Relaxed structures: KIrS2

In KIrS2, every K atom was replaced by Na, Rb, Ag or Cs. Each began in the structure of KIrS2, and the atoms and the lattice relaxed within its symmetry.

KIrS2 (R3m), relaxed in LDA (Quantum ESPRESSO):
{"group": "R3m", "cell": {"a": 3.658, "c": 19.732}, "sites": [["Ir", "3a", 0, 0, 0.1706], ["K", "3a", 0, 0, 0.9994], ["S", "3a", 0, 0, 0.5585], ["S", "3a", 0, 0, 0.781]]}

NaIrS2 (R3m), relaxed in r2SCAN (our DFT code):
{"group": "R3m", "cell": {"a": 3.634, "c": 19.052}, "sites": [["Ir", "3a", 0, 0, 0.8306], ["Na", "3a", 0, 0, 0.9985], ["S", "3a", 0, 0, 0.2254], ["S", "3a", 0, 0, 0.4361]]}

NaIrS2 (R3m), relaxed in LDA (Quantum ESPRESSO):
{"group": "R3m", "cell": {"a": 3.605, "c": 18.56}, "sites": [["Ir", "3a", 0, 0, 0.1696], ["Na", "3a", 0, 0, 0.0011], ["S", "3a", 0, 0, 0.5636], ["S", "3a", 0, 0, 0.7751]]}

RbIrS2 (R3m), relaxed in LDA (Quantum ESPRESSO):
{"group": "R3m", "cell": {"a": 3.679, "c": 20.511}, "sites": [["Ir", "3a", 0, 0, 0.1706], ["Rb", "3a", 0, 0, 0.9993], ["S", "3a", 0, 0, 0.5557], ["S", "3a", 0, 0, 0.7837]]}

AgIrS2 (R3m), unstable to distortion according to a learned potential, relaxed in PBEsol (our DFT code):
{"group": "R3m", "cell": {"a": 3.548, "c": 18.727}, "sites": [["Ag", "3a", 0, 0, 0.0041], ["Ir", "3a", 0, 0, 0.1668], ["S", "3a", 0, 0, 0.5667], ["S", "3a", 0, 0, 0.7718]]}

AgIrS2 (R3m), unstable to distortion according to a learned potential, relaxed in LDA (Quantum ESPRESSO):
{"group": "R3m", "cell": {"a": 3.523, "c": 18.417}, "sites": [["Ag", "3a", 0, 0, 0.9963], ["Ir", "3a", 0, 0, 0.8334], ["S", "3a", 0, 0, 0.2291], ["S", "3a", 0, 0, 0.4318]]}

CsIrS2 (R3m), relaxed in LDA (Quantum ESPRESSO):
{"group": "R3m", "cell": {"a": 3.705, "c": 21.326}, "sites": [["Cs", "3a", 0, 0, 0.0009], ["Ir", "3a", 0, 0, 0.8292], ["S", "3a", 0, 0, 0.2133], ["S", "3a", 0, 0, 0.4472]]}

AgIrS2 (R3m), held on the lattice of KIrS2, relaxed in r2SCAN (our DFT code):
{"group": "R3m", "cell": {"a": 3.693, "c": 20.497}, "sites": [["Ag", "3a", 0, 0, 0.0106], ["Ir", "3a", 0, 0, 0.166], ["S", "3a", 0, 0, 0.5571], ["S", "3a", 0, 0, 0.7758]]}

AgIrS2 (R3m), held on the lattice of KIrS2, relaxed in PBEsol (our DFT code):
{"group": "R3m", "cell": {"a": 3.685, "c": 20.109}, "sites": [["Ag", "3a", 0, 0, 0.0146], ["Ir", "3a", 0, 0, 0.1646], ["S", "3a", 0, 0, 0.5552], ["S", "3a", 0, 0, 0.7751]]}

AgIrS2 (R3m), held on the lattice of KIrS2, relaxed in LDA (Quantum ESPRESSO):
{"group": "R3m", "cell": {"a": 3.658, "c": 19.732}, "sites": [["Ag", "3a", 0, 0, 0.013], ["Ir", "3a", 0, 0, 0.1649], ["S", "3a", 0, 0, 0.5572], ["S", "3a", 0, 0, 0.7742]]}
